Relaxed structures: MoPO4

One point defect at a time was put into MoPO4: P interstitial; Mo interstitial. The perfect cell has 48 atoms. Its lattice was held, and the atoms relaxed.

MoPO4 (Cmcm), spin-polarized, not the ground state, relaxed in r2SCAN:
{"group": "Cmcm", "cell": {"a": 5.251, "b": 8.041, "c": 6.687}, "sites": [["Mo", "4a", 0, 0, 0], ["O", "8f", 0, 0.2536, 0.0584], ["O", "8g", 0.243, 0.4678, 0.25], ["P", "4c", 0, 0.3524, 0.25]]}

MoPO4 (Cmcm), spin-polarized, not the ground state, relaxed in PBEsol:
{"group": "Cmcm", "cell": {"a": 5.225, "b": 8.064, "c": 6.645}, "sites": [["Mo", "4a", 0, 0, 0], ["O", "8f", 0, 0.2513, 0.0561], ["O", "8g", 0.2451, 0.4667, 0.25], ["P", "4c", 0, 0.3501, 0.25]]}

A neutral Mo interstitial in MoPO4 (Cmcm), 48-atom cell, spin-polarized, not the ground state, relaxed in r2SCAN (doubtful):
49
Lattice="-5.2511 0 -6.6875 5.2511 0 -6.6875 5.2511 -8.0414 0" pbc="T T T"
Mo 2.713 -4.014 -13.237
O 3.877 -7.778 -11.703
O 1.193 -3.634 -11.703
Mo 2.508 -1.905 -11.703
O 2.632 -6.049 -10.422
O -0.142 -2.003 -10.418
Mo 2.713 -4.014 -10.169
Mo 5.182 -7.987 -9.999
O 5.333 -5.978 -9.611
O 2.551 -1.948 -9.613
P 0.041 -5.187 -8.396
O 1.322 -4.271 -8.445
O 4.011 -4.268 -8.405
P -2.677 -1.127 -8.399
O -1.4 -0.24 -8.355
O 3.851 -0.24 -8.363
P 5.292 -5.187 -8.323
O 6.573 -4.271 -8.273
P 2.574 -1.127 -8.319
O 1.313 -0.219 -8.341
O 0.082 -5.978 -7.108
O 2.568 -1.99 -7.097
O -2.7 -1.948 -7.106
O 5.229 -5.993 -7.048
Mo 2.646 -4.033 -6.76
Mo 10.433 -7.987 -6.72
Mo -0.023 -0.01 -6.661
O 2.659 -6.069 -6.3
O 7.883 -6.049 -6.296
O -0.05 -2.099 -6.281
O 5.109 -2.003 -6.301
O 3.714 -7.966 -5.016
O 6.592 -7.767 -5.016
O 1.28 -7.737 -5.016
P 2.578 -6.829 -5.016
P 7.861 -6.85 -5.016
O -0.95 -4.095 -5.016
O 3.935 -3.816 -5.016
O 1.458 -3.681 -5.016
P 0.091 -2.928 -5.016
P 5.09 -2.792 -5.016
O -0.05 -2.099 -3.75
O 2.659 -6.069 -3.731
Mo -0.023 -0.01 -3.371
Mo 2.646 -4.033 -3.271
O 5.229 -5.993 -2.983
O 2.568 -1.99 -2.934
O 1.313 -0.219 -1.691
O 4.011 -4.268 -1.626
